Relaxed structures: Pb6Se5

In Pb6Se5, every Pb atom was replaced by Ge or Sn. Each began in the structure of Pb6Se5, and the atoms and the lattice relaxed within its symmetry.

Pb6Se5 (C2/m), relaxed in PBEsol (VASP):
{"group": "C2/m", "cell": {"a": 7.3, "b": 12.665, "c": 7.395, "beta": 109.32}, "sites": [["Pb", "4i", 0.2371, 0.5, 0.2468], ["Pb", "8j", 0.234, 0.3424, 0.7356], ["Se", "2a", 0, 0, 0], ["Se", "4g", 0, 0.3225, 0], ["Se", "4h", 0, 0.1649, 0.5]]}

Ge6Se5 (C2/m), unstable to distortion according to a learned potential, relaxed in PBEsol (VASP):
{"group": "C2/m", "cell": {"a": 6.388, "b": 11.987, "c": 6.615, "beta": 112.56}, "sites": [["Ge", "4i", 0.2166, 0.5, 0.2408], ["Ge", "8j", 0.209, 0.3486, 0.728], ["Se", "2a", 0, 0, 0], ["Se", "4g", 0, 0.2991, 0], ["Se", "4h", 0, 0.153, 0.5]]}

Sn6Se5 (C2/m), relaxed in PBEsol (VASP):
{"group": "C2/m", "cell": {"a": 6.931, "b": 12.805, "c": 6.972, "beta": 112.55}, "sites": [["Se", "2a", 0, 0, 0], ["Se", "4g", 0, 0.2941, 0], ["Se", "4h", 0, 0.1523, 0.5], ["Sn", "4i", 0.2175, 0.5, 0.2354], ["Sn", "8j", 0.211, 0.3492, 0.7274]]}

Sn6Se5 (C2/m), held on the lattice of Pb6Se5, relaxed in r2SCAN (VASP):
{"group": "C2/m", "cell": {"a": 7.414, "b": 12.85, "c": 7.478, "beta": 109.31}, "sites": [["Se", "2a", 0, 0, 0], ["Se", "4g", 0, 0.2977, 0], ["Se", "4h", 0, 0.1541, 0.5], ["Sn", "4i", 0.2416, 0, 0.733], ["Sn", "8j", 0.2386, 0.342, 0.7531]]}

Sn6Se5 (C2/m), held on the lattice of Pb6Se5, relaxed in PBEsol (VASP):
{"group": "C2/m", "cell": {"a": 7.3, "b": 12.662, "c": 7.396, "beta": 109.3}, "sites": [["Se", "2a", 0, 0, 0], ["Se", "4g", 0, 0.3146, 0], ["Se", "4h", 0, 0.1612, 0.5], ["Sn", "4i", 0.2458, 0.5, 0.2507], ["Sn", "8j", 0.2387, 0.3389, 0.7423]]}
